Relaxed structures: Zr4Al2CN

In Zr4Al2CN, one C atom in 4 was replaced by B, O or P. All runs used one cell of 32 atoms, in which the atoms and the lattice relaxed.

B substituting for C in Zr4Al2CN (P-3m1), 1 in 4, relaxed in PBEsol (VASP):
{"group": "P-3m1", "cell": {"a": 6.556, "c": 14.37}, "sites": [["Al", "2d", "1/3", "2/3", 0.2542], ["Al", "6i", 0.1688, 0.3376, 0.747], ["B", "1a", 0, 0, 0], ["C", "3e", 0, 0.5, 0], ["N", "1b", 0, 0, 0.5], ["N", "3f", 0, 0.5, 0.5], ["Zr", "2d", "1/3", "2/3", 0.5846], ["Zr", "2d", "1/3", "2/3", 0.9129], ["Zr", "6i", 0.1665, 0.3331, 0.4144], ["Zr", "6i", 0.1695, 0.3391, 0.0894]]}

O substituting for C in Zr4Al2CN (P-3m1), 1 in 4, relaxed in PBEsol (VASP):
{"group": "P-3m1", "cell": {"a": 6.501, "c": 14.306}, "sites": [["Al", "2d", "1/3", "2/3", 0.2509], ["Al", "6i", 0.1644, 0.3287, 0.7483], ["C", "3e", 0, 0.5, 0], ["N", "1b", 0, 0, 0.5], ["N", "3f", 0, 0.5, 0.5], ["O", "1a", 0, 0, 0], ["Zr", "2d", "1/3", "2/3", 0.5878], ["Zr", "2d", "1/3", "2/3", 0.9097], ["Zr", "6i", 0.1667, 0.3335, 0.4129], ["Zr", "6i", 0.1679, 0.3358, 0.0889]]}

P substituting for C in Zr4Al2CN (P-3m1), 1 in 4, relaxed in PBEsol (VASP):
{"group": "P-3m1", "cell": {"a": 6.594, "c": 14.353}, "sites": [["Al", "2d", "1/3", "2/3", 0.2574], ["Al", "6i", 0.1713, 0.3426, 0.7463], ["C", "3e", 0, 0.5, 0], ["N", "1b", 0, 0, 0.5], ["N", "3f", 0, 0.5, 0.5], ["P", "1a", 0, 0, 0], ["Zr", "2d", "1/3", "2/3", 0.584], ["Zr", "2d", "1/3", "2/3", 0.9122], ["Zr", "6i", 0.1661, 0.3322, 0.4139], ["Zr", "6i", 0.1763, 0.3525, 0.0944]]}
